Relaxed structures: HgPSe2S

In a sheet of HgPSe2S, every P atom was replaced by V, Sb or Bi. Each began in the structure of HgPSe2S, and the atoms and the in-plane lattice relaxed within its symmetry.

A sheet of HgPSe2S, relaxed in PBEsol (GPAW):
10
Lattice="6.4928 -0.1733 0 -3.3974 5.6997 0 0 0 17.1693" pbc="T T F"
S 4.231 1.087 6.603
Se 3.662 4.514 6.83
Se 0.56 3.336 7.036
P -1.603 2.953 7.449
Hg 1.868 0.974 7.836
Hg 1.227 4.553 9.334
P 4.699 2.574 9.72
Se 2.536 2.19 10.133
Se -0.567 1.013 10.339
S -1.135 4.439 10.566

A sheet of HgSbSe2S, relaxed in PBEsol (GPAW):
10
Lattice="6.5873 -0.0409 0 -3.3269 5.8187 0 0 0 17.3517" pbc="T T F"
S 4.268 1.38 6.192
Se -2.893 5.277 6.736
Se 1.005 3.908 7.146
Sb -1.462 3.292 7.303
Hg 2.056 1.372 7.473
Hg 1.204 4.406 9.879
Sb 4.723 2.486 10.049
Se 2.256 1.87 10.206
Se 6.153 0.501 10.616
S -1.008 4.398 11.159

A sheet of HgBiSe2S, relaxed in PBEsol (GPAW):
10
Lattice="7.6965 -1.0939 0 -4.7778 6.0739 0 0 0 17.5716" pbc="T T F"
Se -3.938 5.079 6.674
S 3.926 0.015 6.917
Se 1.537 3.217 6.899
Bi -2.166 3.025 7.279
Hg 2.168 0.749 8.477
Hg 0.751 4.231 9.095
Bi 5.085 1.955 10.292
Se 1.381 1.763 10.673
S -1.007 4.965 10.654
Se 6.856 -0.099 10.898

A sheet of HgVSe2S, held on the lattice of HgPSe2S, relaxed in PBEsol (GPAW):
10
Lattice="6.4937 -0.1741 0 -3.3987 5.6984 0 0 0 17.1693" pbc="T T F"
Se 0.518 3.275 6.283
Se -2.467 5.521 6.811
S 3.97 1.825 7.301
V -1.236 3.727 7.655
Hg 1.537 4.913 7.927
Hg 1.558 0.612 9.242
V 4.331 1.797 9.514
S -0.875 3.7 9.869
Se 5.562 0.004 10.358
Se 2.577 2.249 10.887
